Relaxed structures: In3GaN4

In In3GaN4, every Ga atom was replaced by Al or Sc. Each began in the structure of In3GaN4, and the atoms and the lattice relaxed within its symmetry.

In3AlN4 (Pm), relaxed in LDA (CP2K):
{"group": "Pm", "cell": {"a": 5.528, "b": 3.391, "c": 5.917, "beta": 90.24}, "sites": [["Al", "1a", 0.4978, 0, 0.6652], ["In", "1a", 0.9979, 0, 0.3434], ["In", "1b", 0.5001, 0.5, 0.1644], ["In", "1b", 0.9975, 0.5, 0.8247], ["N", "1a", 0.1587, 0, 0.6699], ["N", "1a", 0.6104, 0, 0.3633], ["N", "1b", 0.1142, 0.5, 0.1638], ["N", "1b", 0.6033, 0.5, 0.8053]]}

In3ScN4 (Pm), relaxed in r2SCAN (VASP):
{"group": "Pm", "cell": {"a": 5.647, "b": 3.548, "c": 6.128, "beta": 90.03}, "sites": [["In", "1a", 0.0004, 0, 0.6658], ["In", "1b", 0.5025, 0.5, 0.8343], ["In", "1b", 0.9994, 0.5, 0.1687], ["N", "1a", 0.1293, 0, 0.3329], ["N", "1a", 0.6153, 0, 0.6594], ["N", "1b", 0.1176, 0.5, 0.8342], ["N", "1b", 0.6131, 0.5, 0.1735], ["Sc", "1a", 0.5026, 0, 0.3313]]}

In3ScN4 (Pm), relaxed in LDA (CP2K):
{"group": "Pm", "cell": {"a": 5.606, "b": 3.509, "c": 6.056, "beta": 90.03}, "sites": [["In", "1a", 0.9995, 0, 0.6653], ["In", "1b", 0.5017, 0.5, 0.8343], ["In", "1b", 0.9985, 0.5, 0.1695], ["N", "1a", 0.1323, 0, 0.3329], ["N", "1a", 0.6151, 0, 0.6577], ["N", "1b", 0.1178, 0.5, 0.8345], ["N", "1b", 0.6127, 0.5, 0.175], ["Sc", "1a", 0.5023, 0, 0.3309]]}

In3AlN4 (Pm), held on the lattice of In3GaN4, relaxed in r2SCAN (VASP):
{"group": "Pm", "cell": {"a": 5.597, "b": 3.452, "c": 6.01, "beta": 90.09}, "sites": [["Al", "1a", 0.4974, 0, 0.6644], ["In", "1a", 0.9987, 0, 0.3431], ["In", "1b", 0.5, 0.5, 0.1656], ["In", "1b", 0.9998, 0.5, 0.825], ["N", "1a", 0.1583, 0, 0.6694], ["N", "1a", 0.6098, 0, 0.3633], ["N", "1b", 0.113, 0.5, 0.1644], ["N", "1b", 0.6031, 0.5, 0.8048]]}

In3AlN4 (Pm), held on the lattice of In3GaN4, relaxed in PBEsol (VASP):
{"group": "Pm", "cell": {"a": 5.587, "b": 3.439, "c": 5.991, "beta": 90.1}, "sites": [["Al", "1a", 0.4978, 0, 0.665], ["In", "1a", 0.9985, 0, 0.3428], ["In", "1b", 0.5, 0.5, 0.1653], ["In", "1b", 0.9989, 0.5, 0.8252], ["N", "1a", 0.1572, 0, 0.6695], ["N", "1a", 0.6104, 0, 0.3623], ["N", "1b", 0.1137, 0.5, 0.1642], ["N", "1b", 0.6034, 0.5, 0.8056]]}

In3AlN4 (Pm), held on the lattice of In3GaN4, relaxed in LDA (CP2K):
{"group": "Pm", "cell": {"a": 5.569, "b": 3.42, "c": 5.957, "beta": 90.1}, "sites": [["Al", "1a", 0.4975, 0, 0.6649], ["In", "1a", 0.9979, 0, 0.3431], ["In", "1b", 0.4998, 0.5, 0.1651], ["In", "1b", 0.9982, 0.5, 0.825], ["N", "1a", 0.1582, 0, 0.6695], ["N", "1a", 0.6105, 0, 0.3629], ["N", "1b", 0.1142, 0.5, 0.1642], ["N", "1b", 0.6036, 0.5, 0.8053]]}
